Crystal record: Mg4MoTeO10 (Amm2)

Mg4MoTeO10 was built from Mg2WO5 (Cmcm) by replacing W by Te, then replacing 50% of the Te by Mo in an ordered pattern.

HSE06: hybrid DFT (our DFT code), gave the structure
r2SCAN: meta-GGA DFT (our DFT code), relaxed for itself
MACE-MPA-0: machine-learned potential, relaxed for itself

Computing times, on virtual CPUs of a shared AMD EPYC server
Method | k-points | One run
HSE06 (our DFT code) | 6×6×3 | 66 s on 4 CPUs
r2SCAN (our DFT code) | 7×7×3 | 94 s on 1 CPU
rSCAN (VASP) | 7×7×3 | not given
HSEsol (our DFT code) | 4×4×2 | 2 min on 1 CPU
MACE-MPA-0 | n/a | under 1 s on 1 CPU
One run is the wall time to compute the 16-atom cell from scratch, at fixed geometry with those k-points, plus any analysis of its bands, orbitals and charges, which differs between methods. Semilocal runs correct the energies, forces and stresses of HSE06 (our DFT code) and HSEsol (our DFT code) for a coarse k-mesh, and a single run's time leaves them out.

Spin-orbit coupling is left out of the properties listed below, though the crystal holds Te.

data_Mg4MoTeO10
_symmetry_space_group_name_H-M 'Amm2'
_symmetry_Int_Tables_number 38
_cell_length_a 9.896
_cell_length_b 3.832
_cell_length_c 10.088
_cell_angle_alpha 90
_cell_angle_beta 90
_cell_angle_gamma 90
loop_
_atom_site_label
_atom_site_fract_x
_atom_site_fract_y
_atom_site_fract_z
O1 0.5 0 0.2774
O2 0 0 0.7184
O3 0.1337 0 0.0478
O4 0.3764 0 0.952
O5 0.1475 0 0.3015
O6 0.3435 0 0.7022
Mg1 0.3132 0 0.1424
Mg2 0.187 0 0.8585
Mo1 0.5 0 0.8195
Te1 0 0 0.1761

Mg has 6 O at 1.98 to 2.33 Å; Te has 6 O at 1.85 to 1.96 Å; Mo has 6 O at 1.81 to 1.96 Å.

Property | Method and value
Band gap (eV) | HSE06 gives 3.56, r2SCAN gives 2.36
Formation energy (eV/atom) | HSE06 gives −2.132, r2SCAN gives −2.295
Volume per atom (Å³) | HSE06 gives 11.95, r2SCAN gives 12.00, MACE-MPA-0 gives 12.43
Harmonic-mean electron mass (m_e) | r2SCAN gives 3.148
Harmonic-mean hole mass (m_e) | r2SCAN gives 2.00

In HSE06 the gap is indirect.

At 0 K, HSE06 finds it unstable, with imaginary vibration at the zone centre (down to 161i cm⁻¹).